Relaxed structures: CuCr2Se4

In CuCr2Se4, one Cu atom in 4 was replaced by Al, Fe or Sb. All runs used one cell of 28 atoms, in which the atoms and the lattice relaxed.

Al substituting for Cu in CuCr2Se4 (I41/amd), 1 in 4, spin-polarized, relaxed in PBEsol (VASP):
{"group": "P-4m2", "cell": {"a": 7.282, "c": 10.29}, "sites": [["Al", "1a", 0, 0, 0], ["Cr", "4j", 0, 0.2494, 0.6201], ["Cr", "4k", 0.2576, 0.5, 0.8747], ["Cu", "1c", 0.5, 0.5, 0.5], ["Cu", "2g", 0, 0.5, 0.2504], ["Se", "4j", 0, 0.2352, 0.3824], ["Se", "4j", 0, 0.2686, 0.865], ["Se", "4k", 0.234, 0.5, 0.6323], ["Se", "4k", 0.2658, 0.5, 0.118]]}

Fe substituting for Cu in CuCr2Se4 (I41/amd), 1 in 4, spin-polarized, relaxed in PBEsol (VASP):
{"group": "P-4m2", "cell": {"a": 7.246, "c": 10.249}, "sites": [["Cr", "4j", 0, 0.2496, 0.6229], ["Cr", "4k", 0.2543, 0.5, 0.8752], ["Cu", "1c", 0.5, 0.5, 0.5], ["Cu", "2g", 0, 0.5, 0.2506], ["Fe", "1a", 0, 0, 0], ["Se", "4j", 0, 0.2351, 0.3822], ["Se", "4j", 0, 0.2632, 0.8686], ["Se", "4k", 0.2347, 0.5, 0.6332], ["Se", "4k", 0.2642, 0.5, 0.1176]]}

Sb substituting for Cu in CuCr2Se4 (I41/amd), 1 in 4, spin-polarized, relaxed in PBEsol (VASP):
{"group": "P-4m2", "cell": {"a": 7.36, "c": 10.4}, "sites": [["Cr", "4j", 0, 0.2509, 0.6141], ["Cr", "4k", 0.263, 0.5, 0.8716], ["Cu", "1c", 0.5, 0.5, 0.5], ["Cu", "2g", 0, 0.5, 0.2491], ["Sb", "1a", 0, 0, 0], ["Se", "4j", 0, 0.2324, 0.3791], ["Se", "4j", 0, 0.2911, 0.8505], ["Se", "4k", 0.2347, 0.5, 0.6286], ["Se", "4k", 0.2636, 0.5, 0.1146]]}
